Orthorhombic GaInSb2Te6 from first principles

This crystal was built from BiInSb2Te6 (Imm2; itself made from Sb2Te3 by substitution) by replacing Bi by Ga.

The geometry is from PBEsol (420 eV cutoff) under symmetry constraints. Values from the hybrid HSE06, the machine-learned potential SevenNet-l3i5 and r2SCAN follow a separate relaxation.

Computing times, on virtual CPUs of a shared AMD EPYC server
Method | k-points | One run
PBEsol | 7×7×7 | 2.8 min on 1 CPU
r2SCAN | 7×7×7 | 89 s on 2 CPUs
HSE06 | 7×7×7 | 89 s on 16 CPUs
HISS | 7×7×7 | 93 s on 16 CPUs
SevenNet-l3i5 | n/a | under 1 s on 1 CPU
One run is the wall time to compute the 10-atom cell from scratch, at fixed geometry with those k-points, plus any analysis of its bands, orbitals and charges, which differs between methods.

HSE06 tends to make a metal's bands too wide and its moments too large, so a GGA is often nearer to measurement. The density of states is a broadened average over interpolated bands, and can be 20% or more from the value at the Fermi level itself.

The crystal is orthorhombic (Imm2). Its primitive cell in POSCAR format:
GaInSb2Te6
1.0
-4.2849 0 0
0 6.1324 0
2.1425 -3.0662 -11.1721
In Sb Te Ga
1 2 6 1
Direct
0.1038 0.6038 0.2075
0.897 0.397 0.794
0.6992 0.1992 0.3983
0.8846 0.8846 0.7692
0.1056 0.1056 0.2113
0.303 0.303 0.6061
0.7032 0.7032 0.4063
0.5028 0.5028 0.0056
0.5014 0.0014 0.0029
0.2994 0.7994 0.5988

Formation energy (eV/atom): PBEsol gives −0.101, HSE06 gives −0.084, SevenNet-l3i5 gives −0.111, r2SCAN gives −0.101
Volume per atom (Å³): PBEsol gives 29.36, HSE06 gives 30.04, SevenNet-l3i5 gives 31.24, r2SCAN gives 30.53
Bulk modulus (GPa): PBEsol gives 51
Density of states at E_F (states/eV per atom): PBEsol gives 0.45, HSE06 gives 0.34, r2SCAN gives 0.39
Shear modulus (GPa): PBEsol gives 12
Debye temperature from elasticity (K): PBEsol gives 148

It has no band gap in PBEsol, and the states at the Fermi level are mainly Te p and Sb p. It has none in HSE06 or HISS either.

At 0 K, PBEsol finds no imaginary vibration at the zone centre, though r2SCAN finds a vibration that is very soft or unstable.